Relaxed structures: La2Zn5Al3

In La2Zn5Al3, one Al atom in 9 (5-fold site) was replaced by Si, Ga or Ge. All runs used one cell of 30 atoms, in which the atoms and the lattice relaxed.

La2Zn5Al3 (C222), relaxed in r2SCAN:
{"group": "C222", "cell": {"a": 6.119, "b": 6.124, "c": 10.629}, "sites": [["Al", "2d", 0, 0, 0.5], ["Al", "4k", 0.25, 0.25, 0.6413], ["La", "4k", 0.25, 0.25, 0.2454], ["Zn", "2a", 0, 0, 0], ["Zn", "2b", 0, 0.5, 0], ["Zn", "2c", 0, 0.5, 0.5], ["Zn", "4k", 0.25, 0.25, 0.8766]]}

La2Zn5Al3 (C222), relaxed in PBEsol:
{"group": "C222", "cell": {"a": 6.059, "b": 6.063, "c": 10.556}, "sites": [["Al", "2d", 0, 0, 0.5], ["Al", "4k", 0.25, 0.25, 0.6429], ["La", "4k", 0.25, 0.25, 0.2444], ["Zn", "2a", 0, 0, 0], ["Zn", "2b", 0, 0.5, 0], ["Zn", "2c", 0, 0.5, 0.5], ["Zn", "4k", 0.25, 0.25, 0.8769]]}

La2Zn5Al3 (C222), relaxed in r2SCAN+SOC:
{"group": "C222", "cell": {"a": 6.121, "b": 6.123, "c": 10.624}, "sites": [["Al", "2d", 0, 0, 0.5], ["Al", "4k", 0.25, 0.25, 0.6413], ["La", "4k", 0.25, 0.25, 0.2452], ["Zn", "2a", 0, 0, 0], ["Zn", "2b", 0, 0.5, 0], ["Zn", "2c", 0, 0.5, 0.5], ["Zn", "4k", 0.25, 0.25, 0.8767]]}

Si substituting for Al (5-fold site) in La2Zn5Al3 (C222), 1 in 9, relaxed in r2SCAN:
30
Lattice="-4.3224 4.3171 0 -4.3236 -8.6353 0 0 0 10.582" pbc="T T T"
Zn -6.485 -4.318 1.337
Zn -2.17 -4.326 1.286
Zn -2.153 0.008 1.286
La -4.323 -6.477 2.568
La -4.32 -2.153 2.6
La -4.325 2.152 2.6
Al -6.485 -4.318 3.845
Al -2.171 -4.32 3.79
Al -2.153 0.002 3.79
Al -4.338 -8.547 5.326
Zn -6.426 -6.494 5.31
Al -4.309 -4.407 5.326
Zn -2.162 -2.159 5.278
Zn -6.543 -2.142 5.31
Al -4.323 0 5.287
Si -4.323 -6.477 6.85
Al -4.316 -2.174 6.764
Al -4.329 2.173 6.764
La -6.485 -4.318 7.955
La -2.175 -4.34 7.977
La -2.148 0.023 7.977
Zn -4.323 -6.477 9.286
Zn -4.321 -2.158 9.261
Zn -4.325 2.158 9.261
Zn -6.497 -6.452 10.575
Zn -8.622 -4.33 10.577
Zn -4.347 -4.306 10.577
Zn -6.472 -2.184 10.575
Zn -2.162 -2.159 10.568
Zn -4.323 0 10.57

Si substituting for Al (5-fold site) in La2Zn5Al3 (C222), 1 in 9, relaxed in PBEsol:
30
Lattice="-4.2791 4.2747 0 -4.2813 -8.5516 0 0 0 10.5068" pbc="T T T"
Zn -6.421 -4.277 1.331
Zn -2.15 -4.286 1.271
Zn -2.131 0.009 1.271
La -4.281 -6.414 2.544
La -4.277 -2.132 2.576
La -4.282 2.131 2.576
Al -2.15 -4.279 3.743
Al -2.13 0.003 3.743
Al -6.421 -4.277 3.803
Zn -2.14 -2.138 5.236
Al -4.28 -0.001 5.245
Al -4.297 -8.461 5.29
Zn -6.36 -6.431 5.277
Al -4.265 -4.367 5.29
Zn -6.481 -2.122 5.277
Al -4.272 -2.152 6.728
Al -4.288 2.151 6.728
Si -4.281 -6.414 6.83
La -6.421 -4.277 7.9
La -2.157 -4.302 7.925
La -2.123 0.026 7.925
Zn -4.281 -6.414 9.232
Zn -4.275 -2.135 9.193
Zn -4.285 2.134 9.193
Zn -6.438 -6.386 10.501
Zn -8.533 -4.293 10.502
Zn -4.308 -4.26 10.502
Zn -6.403 -2.167 10.501
Zn -2.14 -2.138 10.494
Zn -4.28 -0.001 10.495

Si substituting for Al (5-fold site) in La2Zn5Al3 (C222), 1 in 9, relaxed in r2SCAN+SOC:
30
Lattice="-4.3213 4.3161 0 -4.3193 -8.6302 0 0 0 10.5898" pbc="T T T"
Zn -6.48 -4.314 1.339
Zn -2.168 -4.324 1.289
Zn -2.152 0.009 1.289
La -4.32 -6.473 2.571
La -4.317 -2.15 2.602
La -4.324 2.152 2.602
Al -6.48 -4.314 3.847
Al -2.168 -4.317 3.793
Al -2.152 0.003 3.793
Al -4.334 -8.543 5.329
Zn -6.423 -6.489 5.314
Al -4.306 -4.402 5.329
Zn -2.16 -2.157 5.282
Zn -6.538 -2.14 5.314
Al -4.321 0.001 5.291
Al -4.313 -2.171 6.77
Al -4.328 2.173 6.77
Si -4.32 -6.473 6.853
La -6.48 -4.314 7.961
La -2.173 -4.338 7.983
La -2.147 0.023 7.983
Zn -4.32 -6.473 9.289
Zn -4.318 -2.157 9.267
Zn -4.323 2.158 9.267
Zn -6.492 -6.447 10.583
Zn -8.617 -4.325 10.584
Zn -4.344 -4.304 10.584
Zn -6.469 -2.182 10.583
Zn -2.16 -2.157 10.577
Zn -4.321 0.001 10.578

Ga substituting for Al (5-fold site) in La2Zn5Al3 (C222), 1 in 9, relaxed in r2SCAN:
30
Lattice="-4.3265 4.3218 0 -4.3179 -8.6351 0 0 0 10.6353" pbc="T T T"
Zn -4.326 -4.3 0
Zn -4.321 4.306 0
Zn -6.483 -4.315 1.325
Zn -2.16 -4.319 1.311
Zn -2.161 0.003 1.311
La -4.319 -6.476 2.599
La -4.321 -2.154 2.618
La -4.327 2.16 2.618
Al -6.483 -4.315 3.832
Al -2.164 -4.319 3.817
Al -2.157 0.002 3.817
Al -4.321 -8.586 5.334
Zn -6.463 -6.478 5.32
Al -4.318 -4.365 5.334
Zn -6.502 -2.151 5.32
Zn -2.16 -2.158 5.313
Al -4.324 0.003 5.316
Al -4.321 -2.169 6.803
Al -4.326 2.174 6.803
Ga -4.319 -6.476 6.854
La -6.483 -4.315 8.013
La -6.488 -0.004 8.017
La -2.159 0.01 8.017
Zn -4.319 -6.476 9.344
Zn -4.319 -2.154 9.303
Zn -4.328 2.16 9.303
Zn -6.468 -2.161 10.633
Zn -2.16 -2.158 10.627
Zn -4.324 0.003 10.63
Zn -2.18 2.167 10.633

Ga substituting for Al (5-fold site) in La2Zn5Al3 (C222), 1 in 9, relaxed in PBEsol:
30
Lattice="-4.2844 4.2804 0 -4.277 -8.5533 0 0 0 10.556" pbc="T T T"
Zn -4.285 -4.26 0
Zn -4.279 4.265 0
Zn -6.42 -4.274 1.313
Zn -2.14 -4.278 1.298
Zn -2.14 0.003 1.298
La -4.278 -6.414 2.57
La -4.279 -2.134 2.588
La -4.285 2.139 2.588
Al -6.42 -4.274 3.786
Al -2.144 -4.278 3.77
Al -2.135 0.002 3.77
Al -4.28 -8.503 5.296
Zn -6.4 -6.417 5.282
Al -4.277 -4.326 5.296
Zn -6.441 -2.131 5.282
Zn -2.14 -2.138 5.272
Al -4.282 0.002 5.276
Ga -4.278 -6.414 6.821
Al -4.279 -2.148 6.768
Al -4.285 2.153 6.768
La -6.42 -4.274 7.964
La -6.426 -0.006 7.968
La -2.138 0.011 7.968
Zn -4.277 -2.133 9.237
Zn -4.287 2.138 9.237
Zn -4.278 -6.414 9.276
Zn -2.14 -2.138 10.549
Zn -6.406 -2.141 10.554
Zn -4.282 0.002 10.551
Zn -2.158 2.146 10.554

Ga substituting for Al (5-fold site) in La2Zn5Al3 (C222), 1 in 9, relaxed in r2SCAN+SOC:
30
Lattice="-4.3242 4.3196 0 -4.3187 -8.6336 0 0 0 10.6373" pbc="T T T"
Zn -4.325 -4.301 0
Zn -4.32 4.304 0
Zn -6.482 -4.315 1.325
Zn -2.16 -4.318 1.313
Zn -2.16 0.002 1.313
La -4.32 -6.475 2.598
La -4.32 -2.155 2.617
La -4.325 2.158 2.617
Al -6.482 -4.315 3.832
Al -2.165 -4.318 3.817
Al -2.156 0.002 3.817
Al -4.321 -8.585 5.335
Zn -6.463 -6.477 5.321
Al -4.318 -4.365 5.335
Zn -6.5 -2.153 5.321
Zn -2.16 -2.158 5.315
Al -4.322 0.002 5.317
Al -4.32 -2.169 6.805
Al -4.324 2.173 6.805
Ga -4.32 -6.475 6.855
La -6.482 -4.315 8.016
La -6.486 -0.006 8.02
La -2.159 0.009 8.02
Zn -4.32 -6.475 9.343
Zn -4.318 -2.155 9.305
Zn -4.326 2.159 9.305
Zn -6.467 -2.161 10.635
Zn -2.16 -2.158 10.63
Zn -4.322 0.002 10.632
Zn -2.178 2.165 10.635

Ge substituting for Al (5-fold site) in La2Zn5Al3 (C222), 1 in 9, relaxed in r2SCAN:
30
Lattice="-4.3283 4.3216 0 -4.3306 -8.6454 0 0 0 10.6018" pbc="T T T"
Zn -4.349 -4.291 0.001
Zn -6.461 -2.182 -0.001
Zn -2.197 2.181 -0.001
Zn -4.309 4.289 0.001
Zn -6.494 -4.323 1.331
Zn -2.172 -4.329 1.289
Zn -2.158 0.006 1.289
La -4.33 -6.484 2.578
La -4.325 -2.153 2.597
La -4.333 2.152 2.597
Al -6.494 -4.323 3.836
Al -2.17 -4.32 3.793
Al -2.159 -0.004 3.793
Al -4.342 -8.591 5.317
Al -4.318 -4.377 5.317
Zn -2.165 -2.162 5.291
Zn -6.501 -2.148 5.291
Al -4.329 -0.001 5.299
Zn -2.157 2.146 5.291
Al -4.315 -2.173 6.787
Al -4.343 2.171 6.787
Ge -4.33 -6.484 6.863
La -6.494 -4.323 7.985
La -6.502 -0.021 7.998
La -2.156 0.02 7.998
Zn -4.323 -2.157 9.276
Zn -4.336 2.155 9.276
Zn -4.33 -6.484 9.367
Zn -2.165 -2.162 10.587
Zn -4.329 -0.001 10.591

Ge substituting for Al (5-fold site) in La2Zn5Al3 (C222), 1 in 9, relaxed in PBEsol:
30
Lattice="-4.2869 4.2813 0 -4.2899 -8.5657 0 0 0 10.5183" pbc="T T T"
Zn -4.309 -4.248 0.001
Zn -6.396 -2.164 -0.001
Zn -2.18 2.162 -0.001
Zn -4.267 4.246 0.001
Zn -6.433 -4.284 1.32
Zn -2.152 -4.29 1.274
Zn -2.137 0.007 1.274
La -4.289 -6.425 2.549
La -4.284 -2.134 2.572
La -4.292 2.132 2.572
Al -2.151 -4.281 3.744
Al -2.138 -0.003 3.744
Al -6.433 -4.284 3.789
Zn -2.144 -2.142 5.245
Al -4.302 -8.507 5.276
Al -4.277 -4.342 5.276
Zn -6.448 -2.129 5.254
Al -4.288 -0.001 5.254
Zn -2.128 2.127 5.254
Al -4.275 -2.153 6.744
Al -4.301 2.151 6.744
Ge -4.289 -6.425 6.838
La -6.433 -4.284 7.928
La -2.155 -4.304 7.941
La -2.134 0.021 7.941
Zn -4.278 -2.134 9.203
Zn -4.297 2.132 9.203
Zn -4.289 -6.425 9.303
Zn -2.144 -2.142 10.505
Zn -4.288 -0.001 10.508

Ge substituting for Al (5-fold site) in La2Zn5Al3 (C222), 1 in 9, relaxed in r2SCAN+SOC:
30
Lattice="-4.3274 4.3208 0 -4.3258 -8.64 0 0 0 10.6102" pbc="T T T"
Zn -4.346 -4.288 0
Zn -4.308 4.289 0
Zn -6.49 -4.319 1.334
Zn -2.17 -4.327 1.291
Zn -2.156 0.007 1.291
La -4.326 -6.48 2.581
La -4.322 -2.151 2.598
La -4.332 2.152 2.598
Al -6.49 -4.319 3.838
Al -2.168 -4.317 3.797
Al -2.158 -0.003 3.797
Al -4.337 -8.587 5.321
Al -4.315 -4.373 5.321
Zn -2.163 -2.16 5.296
Zn -6.496 -2.145 5.295
Al -4.327 0.001 5.304
Zn -2.158 2.146 5.295
Al -4.312 -2.17 6.794
Al -4.342 2.171 6.794
Ge -4.326 -6.48 6.867
La -6.49 -4.319 7.991
La -6.499 -0.02 8.005
La -2.155 0.021 8.005
Zn -4.32 -2.155 9.283
Zn -4.334 2.156 9.283
Zn -4.326 -6.48 9.372
Zn -6.458 -2.18 10.609
Zn -2.163 -2.16 10.597
Zn -4.327 0.001 10.6
Zn -2.196 2.181 10.609
